RbAlBiH (P3m1)

This crystal was derived from RbGaBiH (P3m1) by replacing Ga by Al.

Method
Structure relaxed by r2SCAN in the program VASP. Relaxed separately: the hybrid HSE06 (VASP), PBEsol (VASP) and the machine-learned potential MACE-MPA-0.

Computing times, on virtual CPUs of a shared Intel Xeon server
Method | k-points | One run
r2SCAN (VASP) | 7×7×4 | not given
PBEsol (VASP) | 7×7×4 | not given
MS2 (GPAW) | 7×7×4 | 60 s on 2 CPUs
HSE06 (VASP) | 4×4×3 | not given
HSEsol (VASP) | 4×4×3 | not given
MACE-MPA-0 | n/a | under 1 s on 1 CPU
One run is the wall time to compute the 4-atom cell from scratch, at fixed geometry with those k-points, plus any analysis of its bands, orbitals and charges, which differs between methods. Semilocal runs correct the energies, forces and stresses of HSE06 (VASP) and HSEsol (VASP) for a coarse k-mesh, and a single run's time leaves them out.

Spin-orbit coupling is left out of the properties listed below, though the crystal holds Bi. The HSE06 k-mesh is coarse, which can put its gap about 0.1 eV off.

Structure
data_RbAlBiH
_symmetry_space_group_name_H-M 'P3m1'
_symmetry_Int_Tables_number 156
_cell_length_a 4.527
_cell_length_b 4.527
_cell_length_c 6.345
_cell_angle_alpha 90
_cell_angle_beta 90
_cell_angle_gamma 120
loop_
_atom_site_label
_atom_site_fract_x
_atom_site_fract_y
_atom_site_fract_z
H1 0.3333 0.6667 0.1418
Al1 0.3333 0.6667 0.4017
Rb1 0 0 0.9893
Bi1 0.6667 0.3333 0.55

Rb has 3 H at 2.79 Å.

Stability
At 0 K, PBEsol finds no imaginary vibration at the zone centre.

Properties
Property | r2SCAN | HSE06 | PBEsol | MACE-MPA-0
Band gap (eV) | 1.01 | 1.22 | 0.64 | n/a
Formation energy (eV/atom) | −0.367 | −0.329 | −0.258 | −0.261
Volume per atom (Å³) | 28.15 | 28.31 | 27.45 | 28.81
Bulk modulus (GPa) | 25 | n/a | 24 | 21
Harmonic-mean electron mass (m_e) | 0.076 | 0.080 | 0.055 | n/a
Harmonic-mean hole mass (m_e) | n/a | n/a | 0.10 | n/a
Shear modulus (GPa) | 16 | n/a | 15 | 9
Debye temperature from elasticity (K) | 200 | n/a | 192 | 155
Highest TO phonon at Γ (cm⁻¹) | n/a | n/a | 1560 | 1461

In r2SCAN the gap is direct; the valence edge is mainly Bi p; the conduction edge is mainly Al s and Bi s.